Orthorhombic CsPbIBr2 from first principles

This crystal was derived from CsPbI3 (Cmcm) by replacing 66.7% of the I by Br in an ordered pattern.

VASP relaxed the cell in r2SCAN, with PBE PAW potentials (Br, I, Cs_sv, Pb_d), a 450 eV cutoff, Gaussian smearing of 0.02 eV. That geometry also served for the hybrid HSE06 (VASP). A copy was also relaxed with PBEsol (VASP).

Computing times, on virtual CPUs of a shared Intel Xeon server
Method | k-points | One run
r2SCAN (VASP) | 5×5×2 | 3.9 min on 4 CPUs
PBEsol (VASP) | 5×5×2 | 4.3 min on 1 CPU
rSCAN (VASP) | 5×5×2 | 16 min on 1 CPU
revM11 (VASP) | 3×3×1 | 7.1 min on 4 CPUs
HSE06 (VASP) | 3×3×1 | 3.7 min on 4 CPUs
One run is the wall time to compute the 10-atom cell from scratch, at fixed geometry with those k-points, plus any analysis of its bands, orbitals and charges, which differs between methods.

Spin-orbit coupling is left out of the properties listed below, though the crystal holds I and Pb. The formation energy's elemental references include the Br2 molecule and the I2 molecule.

The crystal is orthorhombic, Cmc21 (No. 36), with a = 4.633 Å, b = 15.700 Å, c = 11.506 Å. Its sites are Br 4a (0, 0.0615, 0.2453), 4a (0, 0.3602, 0.4531); I 4a (0, 0.3744, 0.0516); Cs 4a (0, 0.7398, 0.2530); Pb 4a (0, 0.0129, 0.9969).

At 0 K, PBEsol finds no imaginary vibration at the zone centre. Its r2SCAN energy of mixing from CsPbI3 and CsPbBr3 in the Cmcm structure is +4 meV/atom.

Property | r2SCAN | HSE06 | PBEsol
Band gap (eV) | 3.19 | 3.57 | 2.66
Formation energy (eV/atom) | −1.514 | n/a | −1.342
Volume per atom (Å³) | 41.84 | n/a | 39.89
Bulk modulus (GPa) | 16 | n/a | 16

In r2SCAN the valence edge is mainly Br p, I p and Pb s; the conduction edge is mainly Pb p. revM11 typically makes a semiconductor's gap 4.3 eV too wide. The hybrid revM11 in the program VASP disagrees on the band gap, giving 8.22 eV. BEEF-vdW in the program VASP disagrees on the volume per atom, giving 44.88 Å³.

A sample of this composition has been made, with a cell that fits Pm-3m (Lin et al., 2018).